Trigonal In3Al4AsP6 from first principles

This crystal was derived from In3Al4AsSb6 (R3m; itself made from AlSb by substitution) by replacing Sb by P.

We optimised the atoms and lattice with plane-wave r2SCAN in VASP, keeping the symmetry. We then ran the hybrid HSE06 (VASP) on the result. For comparison we relaxed it with PBEsol (VASP).

Computing times, on virtual CPUs of a shared AMD EPYC server
Method | k-points | One run
r2SCAN (VASP) | 8×8×8 | 3.4 min on 8 CPUs
PBEsol (VASP) | 8×8×8 | 3.6 min on 4 CPUs
HSE06 (VASP) | 4×4×4 | 19 min on 16 CPUs
One run is the wall time to compute the 14-atom cell from scratch, at fixed geometry with those k-points, plus any analysis of its bands, orbitals and charges, which differs between methods.

The formation energy's elemental references include orthorhombic P.

The crystal is trigonal (R3m). Its primitive cell in extended XYZ format, in Å:
14
Lattice="-2.007 3.4763 0 2.007 3.4763 0 -2.007 -1.1588 -23.063" pbc="T T T"
Al 0 2.318 -22.948
Al 0 2.318 -2.992
Al -2.007 1.159 -16.745
Al -2.007 3.476 -19.844
As -2.007 3.476 -7.339
In 0 4.635 -6.267
In -2.007 3.476 -9.956
In 0 2.317 -13.443
P 0 2.318 -0.618
P 0 4.635 -3.711
P 0 2.318 -10.903
P -2.007 1.159 -14.392
P -2.007 3.476 -17.472
P 0 2.317 -20.577

Al has 4 P at 2.35 to 2.43 Å.

Property | r2SCAN | HSE06 | PBEsol
Band gap (eV) | 0.94 | 1.30 | 0.52
Formation energy (eV/atom) | −0.543 | n/a | −0.374
Volume per atom (Å³) | 22.99 | n/a | 22.85
Harmonic-mean electron mass (m_e) | 0.372 | n/a | 0.369
Harmonic-mean hole mass (m_e) | 0.28 | n/a | 0.23

In r2SCAN the gap is indirect; the valence edge is mainly As p; the conduction edge is mainly Al p and P s.

At 0 K, the machine-learned potential PET-OMAD-S finds no imaginary vibration in a supercell of 56 atoms.